Relaxed structures: BaAg2As2

A uniaxial stress strained BaAg2As2 along [001]. Positive strain is tensile. Indices refer to the conventional cell of the ordered crystal (I4/mmm). The atoms and the rest of the lattice relaxed, so that the only stress is the imposed one.

BaAg2As2 (I4/mmm), relaxed in optB88-vdW (VASP):
{"group": "I4/mmm", "cell": {"a": 4.567, "c": 11.45}, "sites": [["Ag", "4d", 0, 0.5, 0.25], ["As", "4e", 0, 0, 0.3844], ["Ba", "2a", 0, 0, 0]]}

BaAg2As2 (I4/mmm), relaxed in TPSS (VASP):
{"group": "I4/mmm", "cell": {"a": 4.523, "c": 11.452}, "sites": [["Ag", "4d", 0, 0.5, 0.25], ["As", "4e", 0, 0, 0.3846], ["Ba", "2a", 0, 0, 0]]}

BaAg2As2 (I4/mmm), relaxed in MS-B86bl (VASP):
{"group": "I4/mmm", "cell": {"a": 4.549, "c": 11.322}, "sites": [["Ag", "4d", 0, 0.5, 0.25], ["As", "4e", 0, 0, 0.3823], ["Ba", "2a", 0, 0, 0]]}

BaAg2As2 (I4/mmm), -0.8% uniaxial strain along [001], relaxed in r2SCAN (VASP):
{"group": "I4/mmm", "cell": {"a": 4.585, "c": 11.167}, "sites": [["Ag", "4d", 0, 0.5, 0.25], ["As", "4e", 0, 0, 0.3839], ["Ba", "2a", 0, 0, 0]]}

BaAg2As2 (I4/mmm), -0.8% uniaxial strain along [001], relaxed in PBEsol (GPAW):
{"group": "I4/mmm", "cell": {"a": 4.501, "c": 11.165}, "sites": [["Ag", "4d", 0, 0.5, 0.25], ["As", "4e", 0, 0, 0.3827], ["Ba", "2a", 0, 0, 0]]}

BaAg2As2 (I4/mmm), -0.8% uniaxial strain along [001], relaxed in optB88-vdW (VASP):
{"group": "I4/mmm", "cell": {"a": 4.582, "c": 11.358}, "sites": [["Ag", "4d", 0, 0.5, 0.25], ["As", "4e", 0, 0, 0.384], ["Ba", "2a", 0, 0, 0]]}

BaAg2As2 (I4/mmm), +0.8% uniaxial strain along [001], relaxed in r2SCAN (VASP):
{"group": "I4/mmm", "cell": {"a": 4.558, "c": 11.347}, "sites": [["Ag", "4d", 0, 0.5, 0.25], ["As", "4e", 0, 0, 0.3846], ["Ba", "2a", 0, 0, 0]]}

BaAg2As2 (I4/mmm), +0.8% uniaxial strain along [001], relaxed in PBEsol (GPAW):
{"group": "I4/mmm", "cell": {"a": 4.471, "c": 11.345}, "sites": [["Ag", "4d", 0, 0.5, 0.25], ["As", "4e", 0, 0, 0.3832], ["Ba", "2a", 0, 0, 0]]}

BaAg2As2 (I4/mmm), +0.8% uniaxial strain along [001], relaxed in optB88-vdW (VASP):
{"group": "I4/mmm", "cell": {"a": 4.552, "c": 11.541}, "sites": [["Ag", "4d", 0, 0.5, 0.25], ["As", "4e", 0, 0, 0.3848], ["Ba", "2a", 0, 0, 0]]}

BaAg2As2 (I4/mmm), +1.6% uniaxial strain along [001], relaxed in r2SCAN (VASP):
{"group": "I4/mmm", "cell": {"a": 4.544, "c": 11.437}, "sites": [["Ag", "4d", 0, 0.5, 0.25], ["As", "4e", 0, 0, 0.3849], ["Ba", "2a", 0, 0, 0]]}

BaAg2As2 (I4/mmm), +1.6% uniaxial strain along [001], relaxed in PBEsol (GPAW):
{"group": "I4/mmm", "cell": {"a": 4.458, "c": 11.435}, "sites": [["Ag", "4d", 0, 0.5, 0.25], ["As", "4e", 0, 0, 0.3834], ["Ba", "2a", 0, 0, 0]]}

BaAg2As2 (I4/mmm), +1.6% uniaxial strain along [001], relaxed in optB88-vdW (VASP):
{"group": "I4/mmm", "cell": {"a": 4.538, "c": 11.633}, "sites": [["Ag", "4d", 0, 0.5, 0.25], ["As", "4e", 0, 0, 0.385], ["Ba", "2a", 0, 0, 0]]}

BaAg2As2 (I4/mmm), +1.6% uniaxial strain along [001], relaxed in TPSS (VASP):
{"group": "I4/mmm", "cell": {"a": 4.495, "c": 11.635}, "sites": [["Ag", "4d", 0, 0.5, 0.25], ["As", "4e", 0, 0, 0.385], ["Ba", "2a", 0, 0, 0]]}

BaAg2As2 (I4/mmm), +1.6% uniaxial strain along [001], relaxed in MS-B86bl (VASP):
{"group": "I4/mmm", "cell": {"a": 4.52, "c": 11.505}, "sites": [["Ag", "4d", 0, 0.5, 0.25], ["As", "4e", 0, 0, 0.3827], ["Ba", "2a", 0, 0, 0]]}

BaAg2As2 (I4/mmm), +1.6% uniaxial strain along [001], other dimensions held, relaxed in r2SCAN (VASP):
{"group": "I4/mmm", "cell": {"a": 4.572, "c": 11.437}, "sites": [["Ag", "4d", 0, 0.5, 0.25], ["As", "4e", 0, 0, 0.3847], ["Ba", "2a", 0, 0, 0]]}

BaAg2As2 (I4/mmm), +1.6% uniaxial strain along [001], other dimensions held, relaxed in PBEsol (GPAW):
{"group": "I4/mmm", "cell": {"a": 4.486, "c": 11.435}, "sites": [["Ag", "4d", 0, 0.5, 0.25], ["As", "4e", 0, 0, 0.383], ["Ba", "2a", 0, 0, 0]]}

BaAg2As2 (I4/mmm), +1.6% uniaxial strain along [001], other dimensions held, relaxed in optB88-vdW (VASP):
{"group": "I4/mmm", "cell": {"a": 4.567, "c": 11.633}, "sites": [["Ag", "4d", 0, 0.5, 0.25], ["As", "4e", 0, 0, 0.3848], ["Ba", "2a", 0, 0, 0]]}
